Relaxed structures: LaY2In9

In LaY2In9, one In atom in 18 (site 3 of 4) was replaced by Sn or Pb. All runs used one cell of 24 atoms, in which the atoms and the lattice relaxed.

LaY2In9 (P4/mmm), relaxed in r2SCAN:
{"group": "P4/mmm", "cell": {"a": 4.662, "c": 14.004}, "sites": [["In", "1c", 0.5, 0.5, 0], ["In", "2e", 0, 0.5, 0.5], ["In", "2h", 0.5, 0.5, 0.3345], ["In", "4i", 0, 0.5, 0.1736], ["La", "1a", 0, 0, 0], ["Y", "2g", 0, 0, 0.3381]]}

LaY2In9 (P4/mmm), relaxed in PBEsol:
{"group": "P4/mmm", "cell": {"a": 4.608, "c": 13.841}, "sites": [["In", "1c", 0.5, 0.5, 0], ["In", "2e", 0, 0.5, 0.5], ["In", "2h", 0.5, 0.5, 0.3347], ["In", "4i", 0, 0.5, 0.173], ["La", "1a", 0, 0, 0], ["Y", "2g", 0, 0, 0.3378]]}

Sn substituting for In (site 3 of 4) in LaY2In9 (P4/mmm), 1 in 18, relaxed in r2SCAN:
{"group": "I4mm", "cell": {"a": 6.588, "c": 28.18}, "sites": [["In", "2a", 0, 0, 0.3332], ["In", "2a", 0, 0, 0.4984], ["In", "2a", 0, 0, 0.6673], ["In", "2a", 0, 0, 0.8334], ["In", "2a", 0, 0, 0.9992], ["In", "8c", 0.2494, 0.2494, 0.586], ["In", "8c", 0.2496, 0.2496, 0.7508], ["In", "8c", 0.2499, 0.2499, 0.9133], ["La", "4b", 0, 0.5, 0], ["Sn", "2a", 0, 0, 0.1671], ["Y", "4b", 0, 0.5, 0.1693], ["Y", "4b", 0, 0.5, 0.3311]]}

Sn substituting for In (site 3 of 4) in LaY2In9 (P4/mmm), 1 in 18, relaxed in PBEsol:
{"group": "I4mm", "cell": {"a": 6.511, "c": 27.842}, "sites": [["In", "2a", 0, 0, 0.333], ["In", "2a", 0, 0, 0.4986], ["In", "2a", 0, 0, 0.6674], ["In", "2a", 0, 0, 0.8333], ["In", "2a", 0, 0, 0.9994], ["In", "8c", 0.2494, 0.2494, 0.5857], ["In", "8c", 0.2495, 0.2495, 0.7508], ["In", "8c", 0.2499, 0.2499, 0.9136], ["La", "4b", 0, 0.5, 0.4999], ["Sn", "2a", 0, 0, 0.1672], ["Y", "4b", 0, 0.5, 0.169], ["Y", "4b", 0, 0.5, 0.3313]]}

Pb substituting for In (site 3 of 4) in LaY2In9 (P4/mmm), 1 in 18, relaxed in r2SCAN:
{"group": "I4mm", "cell": {"a": 6.605, "c": 28.22}, "sites": [["In", "2a", 0, 0, 0.3331], ["In", "2a", 0, 0, 0.4986], ["In", "2a", 0, 0, 0.6675], ["In", "2a", 0, 0, 0.8334], ["In", "2a", 0, 0, 0.9996], ["In", "8c", 0.2467, 0.2467, 0.5852], ["In", "8c", 0.2477, 0.2477, 0.7516], ["In", "8c", 0.2498, 0.2498, 0.9133], ["La", "4b", 0, 0.5, 0.4993], ["Pb", "2a", 0, 0, 0.167], ["Y", "4b", 0, 0.5, 0.1692], ["Y", "4b", 0, 0.5, 0.3317]]}

Pb substituting for In (site 3 of 4) in LaY2In9 (P4/mmm), 1 in 18, relaxed in PBEsol:
{"group": "I4mm", "cell": {"a": 6.527, "c": 27.892}, "sites": [["In", "2a", 0, 0, 0.333], ["In", "2a", 0, 0, 0.4985], ["In", "2a", 0, 0, 0.6675], ["In", "2a", 0, 0, 0.8335], ["In", "2a", 0, 0, 0.9996], ["In", "8c", 0.247, 0.247, 0.5849], ["In", "8c", 0.2478, 0.2478, 0.7515], ["In", "8c", 0.2498, 0.2498, 0.9136], ["La", "4b", 0, 0.5, 0.4994], ["Pb", "2a", 0, 0, 0.1671], ["Y", "4b", 0, 0.5, 0.169], ["Y", "4b", 0, 0.5, 0.3318]]}
